Relaxed structures: HfB2

Superlattices of HfB2 and ZrB2 were built with (0001) interfaces. Each has n planes of Hf and then n of Zr, and n was varied. Each stands free: its atoms and lattice relaxed, so the two kinds of layer share one in-plane lattice. The two pure crystals are given unstrained, in the same structure.

HfB2 (P6/mmm), relaxed in optB88-vdW (VASP):
{"group": "P6/mmm", "cell": {"a": 3.139, "c": 3.503}, "sites": [["B", "2d", "1/3", "2/3", 0.5], ["Hf", "1a", 0, 0, 0]]}

HfB2 (P6/mmm), relaxed in TM (VASP):
{"group": "P6/mmm", "cell": {"a": 3.128, "c": 3.445}, "sites": [["B", "2d", "1/3", "2/3", 0.5], ["Hf", "1a", 0, 0, 0]]}

HfB2 (P6/mmm), relaxed in HSE06 (our DFT code):
{"group": "P6/mmm", "cell": {"a": 3.136, "c": 3.476}, "sites": [["B", "2d", "1/3", "2/3", 0.5], ["Hf", "1a", 0, 0, 0]]}

HfZrB4 (P6/mmm), 1 + 1 superlattice, relaxed in r2SCAN (our DFT code):
{"group": "P6/mmm", "cell": {"a": 3.151, "c": 7.033}, "sites": [["B", "4h", "1/3", "2/3", 0.254], ["Hf", "1b", 0, 0, 0.5], ["Zr", "1a", 0, 0, 0]]}

HfZrB4 (P6/mmm), 1 + 1 superlattice, relaxed in PBEsol (our DFT code):
{"group": "P6/mmm", "cell": {"a": 3.141, "c": 6.955}, "sites": [["B", "4h", "1/3", "2/3", 0.2535], ["Hf", "1b", 0, 0, 0.5], ["Zr", "1a", 0, 0, 0]]}

HfZrB4 (P6/mmm), 1 + 1 superlattice, relaxed in optB88-vdW (VASP):
{"group": "P6/mmm", "cell": {"a": 3.153, "c": 7.067}, "sites": [["B", "4h", "1/3", "2/3", 0.2536], ["Hf", "1b", 0, 0, 0.5], ["Zr", "1a", 0, 0, 0]]}

HfZrB4 (P6/mmm), 1 + 1 superlattice, relaxed in TM (VASP):
{"group": "P6/mmm", "cell": {"a": 3.143, "c": 6.963}, "sites": [["B", "4h", "1/3", "2/3", 0.254], ["Hf", "1b", 0, 0, 0.5], ["Zr", "1a", 0, 0, 0]]}

HfZrB4 (P6/mmm), 1 + 1 superlattice, relaxed in HSE06 (our DFT code):
{"group": "P6/mmm", "cell": {"a": 3.147, "c": 7.001}, "sites": [["B", "4h", "1/3", "2/3", 0.2528], ["Hf", "1b", 0, 0, 0.5], ["Zr", "1a", 0, 0, 0]]}

HfZrB4 (P6/mmm), 1 + 1 superlattice, relaxed in LDA (SIESTA):
{"group": "P6/mmm", "cell": {"a": 3.124, "c": 6.893}, "sites": [["B", "4h", "1/3", "2/3", 0.2539], ["Hf", "1b", 0, 0, 0.5], ["Zr", "1a", 0, 0, 0]]}

HfZrB4 (P6/mmm), 2 + 2 superlattice, relaxed in r2SCAN (our DFT code):
{"group": "P6/mmm", "cell": {"a": 3.151, "c": 14.069}, "sites": [["B", "2c", "1/3", "2/3", 0], ["B", "2d", "1/3", "2/3", 0.5], ["B", "4h", "1/3", "2/3", 0.2536], ["Hf", "2e", 0, 0, 0.3766], ["Zr", "2e", 0, 0, 0.1266]]}

HfZrB4 (P6/mmm), 2 + 2 superlattice, relaxed in PBEsol (our DFT code):
{"group": "P6/mmm", "cell": {"a": 3.14, "c": 13.912}, "sites": [["B", "2c", "1/3", "2/3", 0], ["B", "2d", "1/3", "2/3", 0.5], ["B", "4h", "1/3", "2/3", 0.2531], ["Hf", "2e", 0, 0, 0.3763], ["Zr", "2e", 0, 0, 0.1264]]}

HfZrB4 (P6/mmm), 2 + 2 superlattice, relaxed in TM (VASP):
{"group": "P6/mmm", "cell": {"a": 3.142, "c": 13.929}, "sites": [["B", "2c", "1/3", "2/3", 0], ["B", "2d", "1/3", "2/3", 0.5], ["B", "4h", "1/3", "2/3", 0.2535], ["Hf", "2e", 0, 0, 0.3765], ["Zr", "2e", 0, 0, 0.1266]]}

HfZrB4 (P6/mmm), 2 + 2 superlattice, relaxed in HSE06 (our DFT code):
{"group": "P6/mmm", "cell": {"a": 3.147, "c": 14.006}, "sites": [["B", "2c", "1/3", "2/3", 0], ["B", "2d", "1/3", "2/3", 0.5], ["B", "4h", "1/3", "2/3", 0.2525], ["Hf", "2e", 0, 0, 0.376], ["Zr", "2e", 0, 0, 0.1261]]}

ZrB2 (P6/mmm), relaxed in r2SCAN (our DFT code):
{"group": "P6/mmm", "cell": {"a": 3.168, "c": 3.551}, "sites": [["B", "2d", "1/3", "2/3", 0.5], ["Zr", "1a", 0, 0, 0]]}

ZrB2 (P6/mmm), relaxed in TM (VASP):
{"group": "P6/mmm", "cell": {"a": 3.16, "c": 3.514}, "sites": [["B", "2d", "1/3", "2/3", 0.5], ["Zr", "1a", 0, 0, 0]]}

ZrB2 (P6/mmm), relaxed in HSE06 (our DFT code):
{"group": "P6/mmm", "cell": {"a": 3.159, "c": 3.524}, "sites": [["B", "2d", "1/3", "2/3", 0.5], ["Zr", "1a", 0, 0, 0]]}

ZrB2 (P6/mmm), relaxed in LDA (SIESTA):
{"group": "P6/mmm", "cell": {"a": 3.142, "c": 3.473}, "sites": [["B", "2d", "1/3", "2/3", 0.5], ["Zr", "1a", 0, 0, 0]]}
